Relaxed structures: MoIr2Al

In MoIr2Al, one Ir atom in 16 was replaced by Mn, Ru or Ag. All runs used one cell of 32 atoms, in which the atoms and the lattice relaxed.

MoIr2Al (P4/mmm), relaxed in HSE06:
{"group": "P4/mmm", "cell": {"a": 2.823, "c": 6.977}, "sites": [["Al", "1d", 0.5, 0.5, 0.5], ["Ir", "2g", 0, 0, 0.2684], ["Mo", "1c", 0.5, 0.5, 0]]}

MoIr2Al (P4/mmm), relaxed in HISS:
{"group": "P4/mmm", "cell": {"a": 2.815, "c": 6.939}, "sites": [["Al", "1d", 0.5, 0.5, 0.5], ["Ir", "2g", 0, 0, 0.2699], ["Mo", "1c", 0.5, 0.5, 0]]}

Mn substituting for Ir in MoIr2Al (P4/mmm), 1 in 16, relaxed in r2SCAN:
{"group": "I4mm", "cell": {"a": 8.026, "c": 13.923}, "sites": [["Al", "8d", 0, 0.2468, 0.2475], ["Al", "8d", 0, 0.2523, 0.7509], ["Ir", "2a", 0, 0, 0.365], ["Ir", "2a", 0, 0, 0.6354], ["Ir", "2a", 0, 0, 0.8644], ["Ir", "4b", 0, 0.5, 0.1332], ["Ir", "4b", 0, 0.5, 0.3668], ["Ir", "8c", 0.2494, 0.2494, 0.3662], ["Ir", "8c", 0.25, 0.25, 0.1347], ["Mn", "2a", 0, 0, 0.1256], ["Mo", "8d", 0, 0.2417, 0.0032], ["Mo", "8d", 0, 0.2469, 0.4998]]}

Mn substituting for Ir in MoIr2Al (P4/mmm), 1 in 16, relaxed in PBEsol:
{"group": "I4mm", "cell": {"a": 7.986, "c": 13.929}, "sites": [["Al", "8d", 0, 0.2465, 0.2476], ["Al", "8d", 0, 0.252, 0.7508], ["Ir", "2a", 0, 0, 0.3665], ["Ir", "2a", 0, 0, 0.6342], ["Ir", "2a", 0, 0, 0.8659], ["Ir", "4b", 0, 0.5, 0.1323], ["Ir", "4b", 0, 0.5, 0.3679], ["Ir", "8c", 0.2495, 0.2495, 0.3673], ["Ir", "8c", 0.2498, 0.2498, 0.1336], ["Mn", "2a", 0, 0, 0.1247], ["Mo", "8d", 0, 0.2428, 0.0029], ["Mo", "8d", 0, 0.2478, 0.4999]]}

Mn substituting for Ir in MoIr2Al (P4/mmm), 1 in 16, relaxed in HSE06:
{"group": "I4mm", "cell": {"a": 7.996, "c": 13.845}, "sites": [["Al", "8d", 0, 0.2472, 0.2472], ["Al", "8d", 0, 0.2532, 0.751], ["Ir", "2a", 0, 0, 0.3644], ["Ir", "2a", 0, 0, 0.6361], ["Ir", "2a", 0, 0, 0.8634], ["Ir", "4b", 0, 0.5, 0.1328], ["Ir", "4b", 0, 0.5, 0.3672], ["Ir", "8c", 0.2492, 0.2492, 0.3657], ["Ir", "8c", 0.2496, 0.2496, 0.6349], ["Mn", "2a", 0, 0, 0.1277], ["Mo", "8d", 0, 0.2383, 0.0038], ["Mo", "8d", 0, 0.244, 0.4996]]}

Ru substituting for Ir in MoIr2Al (P4/mmm), 1 in 16, relaxed in r2SCAN:
{"group": "I4mm", "cell": {"a": 8.033, "c": 13.964}, "sites": [["Al", "8d", 0, 0.2498, 0.2491], ["Al", "8d", 0, 0.2514, 0.7503], ["Ir", "2a", 0, 0, 0.365], ["Ir", "2a", 0, 0, 0.6347], ["Ir", "2a", 0, 0, 0.8653], ["Ir", "4b", 0, 0.5, 0.133], ["Ir", "4b", 0, 0.5, 0.3665], ["Ir", "8c", 0.2493, 0.2493, 0.634], ["Ir", "8c", 0.2499, 0.2499, 0.3662], ["Mo", "8d", 0, 0.2452, 0.0013], ["Mo", "8d", 0, 0.2469, 0.4999], ["Ru", "2a", 0, 0, 0.1325]]}

Ru substituting for Ir in MoIr2Al (P4/mmm), 1 in 16, relaxed in PBEsol:
{"group": "I4mm", "cell": {"a": 7.995, "c": 13.966}, "sites": [["Al", "8d", 0, 0.2493, 0.2491], ["Al", "8d", 0, 0.2508, 0.7503], ["Ir", "2a", 0, 0, 0.3664], ["Ir", "2a", 0, 0, 0.6332], ["Ir", "2a", 0, 0, 0.8668], ["Ir", "4b", 0, 0.5, 0.1323], ["Ir", "4b", 0, 0.5, 0.3672], ["Ir", "8c", 0.2493, 0.2493, 0.6329], ["Ir", "8c", 0.25, 0.25, 0.3674], ["Mo", "8d", 0, 0.2467, 0.0013], ["Mo", "8d", 0, 0.2483, 0.4999], ["Ru", "2a", 0, 0, 0.1314]]}

Ru substituting for Ir in MoIr2Al (P4/mmm), 1 in 16, relaxed in HSE06:
{"group": "I4mm", "cell": {"a": 8.001, "c": 13.887}, "sites": [["Al", "8d", 0, 0.251, 0.2489], ["Al", "8d", 0, 0.253, 0.7504], ["Ir", "2a", 0, 0, 0.3639], ["Ir", "2a", 0, 0, 0.636], ["Ir", "2a", 0, 0, 0.864], ["Ir", "4b", 0, 0.5, 0.1321], ["Ir", "4b", 0, 0.5, 0.3673], ["Ir", "8c", 0.2493, 0.2493, 0.6344], ["Ir", "8c", 0.2499, 0.2499, 0.3656], ["Mo", "8d", 0, 0.2404, 0.0015], ["Mo", "8d", 0, 0.2422, 0.4999], ["Ru", "2a", 0, 0, 0.134]]}

Ag substituting for Ir in MoIr2Al (P4/mmm), 1 in 16, relaxed in r2SCAN:
{"group": "I4mm", "cell": {"a": 8.047, "c": 14.042}, "sites": [["Ag", "2a", 0, 0, 0.1287], ["Al", "8d", 0, 0.2455, 0.75], ["Al", "8d", 0, 0.2491, 0.252], ["Ir", "2a", 0, 0, 0.3696], ["Ir", "2a", 0, 0, 0.6318], ["Ir", "2a", 0, 0, 0.8719], ["Ir", "4b", 0, 0.5, 0.1363], ["Ir", "4b", 0, 0.5, 0.3636], ["Ir", "8c", 0.2498, 0.2498, 0.1353], ["Ir", "8c", 0.2499, 0.2499, 0.865], ["Mo", "8d", 0, 0.2585, 0.5002], ["Mo", "8d", 0, 0.267, 0.9971]]}

Ag substituting for Ir in MoIr2Al (P4/mmm), 1 in 16, relaxed in PBEsol:
{"group": "I4mm", "cell": {"a": 8.001, "c": 14.062}, "sites": [["Ag", "2a", 0, 0, 0.1291], ["Al", "8d", 0, 0.2461, 0.7499], ["Al", "8d", 0, 0.2497, 0.2519], ["Ir", "2a", 0, 0, 0.3702], ["Ir", "2a", 0, 0, 0.6308], ["Ir", "2a", 0, 0, 0.8717], ["Ir", "4b", 0, 0.5, 0.1346], ["Ir", "4b", 0, 0.5, 0.3653], ["Ir", "8c", 0.2499, 0.2499, 0.1341], ["Ir", "8c", 0.2499, 0.2499, 0.8663], ["Mo", "8d", 0, 0.2564, 0.5001], ["Mo", "8d", 0, 0.2643, 0.9974]]}

Ag substituting for Ir in MoIr2Al (P4/mmm), 1 in 16, relaxed in HSE06:
{"group": "I4mm", "cell": {"a": 8.028, "c": 13.948}, "sites": [["Ag", "2a", 0, 0, 0.1273], ["Al", "8d", 0, 0.2449, 0.75], ["Al", "8d", 0, 0.2482, 0.2521], ["Ir", "2a", 0, 0, 0.3704], ["Ir", "2a", 0, 0, 0.6321], ["Ir", "2a", 0, 0, 0.873], ["Ir", "4b", 0, 0.5, 0.1369], ["Ir", "4b", 0, 0.5, 0.3629], ["Ir", "8c", 0.2498, 0.2498, 0.1356], ["Ir", "8c", 0.25, 0.25, 0.8647], ["Mo", "8d", 0, 0.2609, 0.5003], ["Mo", "8d", 0, 0.2698, 0.9967]]}

Ag substituting for Ir in MoIr2Al (P4/mmm), 1 in 16, relaxed in HISS:
{"group": "I4mm", "cell": {"a": 8.009, "c": 13.864}, "sites": [["Ag", "2a", 0, 0, 0.1272], ["Al", "8d", 0, 0.2454, 0.7501], ["Al", "8d", 0, 0.248, 0.2522], ["Ir", "2a", 0, 0, 0.3705], ["Ir", "2a", 0, 0, 0.6338], ["Ir", "2a", 0, 0, 0.8717], ["Ir", "4b", 0, 0.5, 0.1376], ["Ir", "4b", 0, 0.5, 0.3622], ["Ir", "8c", 0.2498, 0.2498, 0.1361], ["Ir", "8c", 0.2499, 0.2499, 0.364], ["Mo", "8d", 0, 0.2617, 0.5005], ["Mo", "8d", 0, 0.2706, 0.9964]]}
